Relaxed structures: La6IrCo

In La6IrCo, a fraction x of the Co atoms was replaced by Ni. Every composition used one cell of 24 atoms with 3 of these sites, and the atoms and the lattice relaxed.

La6IrCo (P-1), relaxed in PBEsol:
{"group": "P-1", "cell": {"a": 6.759, "b": 6.76, "c": 7.597, "alpha": 90.04, "beta": 116.39, "gamma": 119.88}, "sites": [["Co", "1a", 0, 0, 0], ["Ir", "1g", 0, 0.5, 0.5], ["La", "2i", 0.1679, 0.9235, 0.7555], ["La", "2i", 0.1682, 0.7553, 0.2452], ["La", "2i", 0.4889, 0.4121, 0.2449]]}

La6IrCo (P-1), relaxed in r2SCAN:
{"group": "P-1", "cell": {"a": 6.889, "b": 6.891, "c": 7.759, "alpha": 63.66, "beta": 63.65, "gamma": 60.03}, "sites": [["Co", "1a", 0, 0, 0], ["Ir", "1h", 0.5, 0.5, 0.5], ["La", "2i", 0.082, 0.4081, 0.7552], ["La", "2i", 0.2457, 0.918, 0.2455], ["La", "2i", 0.4082, 0.7543, 0.7555]]}

La18Ir3Co2Ni (P-1), relaxed in r2SCAN:
{"group": "P-1", "cell": {"a": 7.767, "b": 10.395, "c": 11.959, "alpha": 112.55, "beta": 104.87, "gamma": 99.01}, "sites": [["Co", "2i", 0.3336, 0.3317, 0.6657], ["Ir", "1c", 0, 0.5, 0], ["Ir", "2i", 0.3338, 0.8312, 0.6657], ["La", "2i", 0.0517, 0.3051, 0.1106], ["La", "2i", 0.0606, 0.3074, 0.4497], ["La", "2i", 0.0657, 0.3044, 0.7769], ["La", "2i", 0.2758, 0.0319, 0.2245], ["La", "2i", 0.2764, 0.0324, 0.5572], ["La", "2i", 0.2773, 0.026, 0.8883], ["La", "2i", 0.3921, 0.6314, 0.7757], ["La", "2i", 0.393, 0.6416, 0.1165], ["La", "2i", 0.3933, 0.6395, 0.4409], ["Ni", "1a", 0, 0, 0]]}

La6IrNi (P-1), relaxed in PBEsol:
{"group": "P-1", "cell": {"a": 6.793, "b": 6.796, "c": 7.634, "alpha": 90.02, "beta": 116.39, "gamma": 119.98}, "sites": [["Ir", "1g", 0, 0.5, 0.5], ["La", "2i", 0.1693, 0.4189, 0.2465], ["La", "2i", 0.1728, 0.2501, 0.7532], ["La", "2i", 0.4972, 0.0775, 0.2468], ["Ni", "1a", 0, 0, 0]]}

La6IrNi (P-1), relaxed in r2SCAN:
{"group": "P-1", "cell": {"a": 6.929, "b": 6.93, "c": 7.788, "alpha": 116.37, "beta": 90.03, "gamma": 119.97}, "sites": [["Ir", "1f", 0.5, 0, 0.5], ["La", "2i", 0.0827, 0.4988, 0.2475], ["La", "2i", 0.2512, 0.1685, 0.7527], ["La", "2i", 0.4148, 0.1645, 0.247], ["Ni", "1a", 0, 0, 0]]}
